Relaxed structures: Nb4TiN5

Biaxial strain was applied to Nb4TiN5 in the (100) plane. Positive strain is tensile. Indices refer to the conventional cell of the ordered crystal (I4/mmm). On the cubic axes of the simpler crystal in which Ti and Nb aren't told apart, (100) is of the type {110}. The atoms and the rest of the lattice relaxed, so that the only stress is the imposed one.

Nb4TiN5 (I4/mmm), relaxed in r2SCAN+D3(BJ):
{"group": "I4/mmm", "cell": {"a": 3.068, "c": 22.076}, "sites": [["N", "2a", 0, 0, 0], ["N", "4e", 0, 0, 0.2054], ["N", "4e", 0, 0, 0.4077], ["Nb", "4e", 0, 0, 0.1022], ["Nb", "4e", 0, 0, 0.308], ["Ti", "2b", 0, 0, 0.5]]}

Nb4TiN5 (I4/mmm), -0.5% biaxial strain in the (100) plane, relaxed in r2SCAN:
{"group": "Immm", "cell": {"a": 3.065, "b": 3.093, "c": 22.046}, "sites": [["N", "2a", 0, 0, 0], ["N", "4i", 0, 0, 0.2051], ["N", "4i", 0, 0, 0.4074], ["Nb", "4i", 0, 0, 0.1019], ["Nb", "4i", 0, 0, 0.3078], ["Ti", "2c", 0, 0, 0.5]]}

Nb4TiN5 (I4/mmm), -0.5% biaxial strain in the (100) plane, relaxed in PBE:
{"group": "Immm", "cell": {"a": 3.08, "b": 3.109, "c": 21.997}, "sites": [["N", "2a", 0, 0, 0], ["N", "4i", 0, 0, 0.2045], ["N", "4i", 0, 0, 0.4065], ["Nb", "4i", 0, 0, 0.1011], ["Nb", "4i", 0, 0, 0.3071], ["Ti", "2c", 0, 0, 0.5]]}

Nb4TiN5 (I4/mmm), +0.5% biaxial strain in the (100) plane, relaxed in r2SCAN:
{"group": "Immm", "cell": {"a": 3.067, "b": 3.095, "c": 22.267}, "sites": [["N", "2a", 0, 0, 0], ["N", "4i", 0, 0, 0.2053], ["N", "4i", 0, 0, 0.4077], ["Nb", "4i", 0, 0, 0.1022], ["Nb", "4i", 0, 0, 0.3083], ["Ti", "2c", 0, 0, 0.5]]}

Nb4TiN5 (I4/mmm), +0.5% biaxial strain in the (100) plane, relaxed in PBE:
{"group": "Immm", "cell": {"a": 3.082, "b": 3.111, "c": 22.218}, "sites": [["N", "2a", 0, 0, 0], ["N", "4i", 0, 0, 0.2046], ["N", "4i", 0, 0, 0.4067], ["Nb", "4i", 0, 0, 0.1013], ["Nb", "4i", 0, 0, 0.3077], ["Ti", "2c", 0, 0, 0.5]]}

Nb4TiN5 (I4/mmm), +1% biaxial strain in the (100) plane, relaxed in r2SCAN:
{"group": "Immm", "cell": {"a": 3.056, "b": 3.111, "c": 22.378}, "sites": [["N", "2a", 0, 0, 0], ["N", "4i", 0, 0, 0.2053], ["N", "4i", 0, 0, 0.4078], ["Nb", "4i", 0, 0, 0.1024], ["Nb", "4i", 0, 0, 0.3084], ["Ti", "2c", 0, 0, 0.5]]}

Nb4TiN5 (I4/mmm), +1% biaxial strain in the (100) plane, relaxed in PBE:
{"group": "Immm", "cell": {"a": 3.07, "b": 3.126, "c": 22.329}, "sites": [["N", "2a", 0, 0, 0], ["N", "4i", 0, 0, 0.2046], ["N", "4i", 0, 0, 0.4068], ["Nb", "4i", 0, 0, 0.1013], ["Nb", "4i", 0, 0, 0.3079], ["Ti", "2c", 0, 0, 0.5]]}

Nb4TiN5 (I4/mmm), +1% biaxial strain in the (100) plane, relaxed in r2SCAN+D3(BJ):
{"group": "Immm", "cell": {"a": 3.044, "b": 3.099, "c": 22.296}, "sites": [["N", "2a", 0, 0, 0], ["N", "4i", 0, 0, 0.2055], ["N", "4i", 0, 0, 0.4079], ["Nb", "4i", 0, 0, 0.1024], ["Nb", "4i", 0, 0, 0.3084], ["Ti", "2c", 0, 0, 0.5]]}

Nb4TiN5 (I4/mmm), +1% biaxial strain in the (100) plane, other dimensions held, relaxed in r2SCAN:
{"group": "Immm", "cell": {"a": 3.08, "b": 3.111, "c": 22.378}, "sites": [["N", "2a", 0, 0, 0], ["N", "4i", 0, 0, 0.2052], ["N", "4i", 0, 0, 0.4077], ["Nb", "4i", 0, 0, 0.1022], ["Nb", "4i", 0, 0, 0.3084], ["Ti", "2c", 0, 0, 0.5]]}

Nb4TiN5 (I4/mmm), +1% biaxial strain in the (100) plane, other dimensions held, relaxed in PBE:
{"group": "Immm", "cell": {"a": 3.095, "b": 3.126, "c": 22.329}, "sites": [["N", "2a", 0, 0, 0], ["N", "4i", 0, 0, 0.2045], ["N", "4i", 0, 0, 0.4067], ["Nb", "4i", 0, 0, 0.1013], ["Nb", "4i", 0, 0, 0.3078], ["Ti", "2c", 0, 0, 0.5]]}
